Relaxed structures: Cs2PdI6

In Cs2PdI6, every Cs atom was replaced by Li or Na. Each began in the structure of Cs2PdI6, and the atoms and the lattice relaxed within its symmetry.

Cs2PdI6 (I4/mmm), relaxed in vdW-DF-C09 (SIESTA):
{"group": "I4/mmm", "cell": {"a": 8.729, "c": 8.97}, "sites": [["Cs", "4d", 0, 0.5, 0.25], ["I", "4e", 0, 0, 0.328], ["I", "8h", 0.2172, 0.2172, 0], ["Pd", "2a", 0, 0, 0]]}

Li2PdI6 (I4/mmm), unstable to distortion according to a learned potential, relaxed in PBE (VASP):
{"group": "I4/mmm", "cell": {"a": 8.63, "c": 8.785}, "sites": [["I", "4e", 0, 0, 0.3315], ["I", "8h", 0.2181, 0.2181, 0], ["Li", "4d", 0, 0.5, 0.25], ["Pd", "2a", 0, 0, 0]]}

Li2PdI6 (I4/mmm), unstable to distortion according to a learned potential, relaxed in vdW-DF-C09 (SIESTA):
{"group": "I4/mmm", "cell": {"a": 8.324, "c": 8.813}, "sites": [["I", "4e", 0, 0, 0.305], ["I", "8h", 0.2293, 0.2293, 0], ["Li", "4d", 0, 0.5, 0.25], ["Pd", "2a", 0, 0, 0]]}

Na2PdI6 (I4/mmm), unstable to distortion according to a learned potential, relaxed in PBE (VASP):
{"group": "I4/mmm", "cell": {"a": 8.737, "c": 8.875}, "sites": [["I", "4e", 0, 0, 0.335], ["I", "8h", 0.2154, 0.2154, 0], ["Na", "4d", 0, 0.5, 0.25], ["Pd", "2a", 0, 0, 0]]}

Na2PdI6 (I4/mmm), unstable to distortion according to a learned potential, relaxed in vdW-DF-C09 (SIESTA):
{"group": "I4/mmm", "cell": {"a": 8.364, "c": 8.908}, "sites": [["I", "4e", 0, 0, 0.3036], ["I", "8h", 0.2287, 0.2287, 0], ["Na", "4d", 0, 0.5, 0.25], ["Pd", "2a", 0, 0, 0]]}
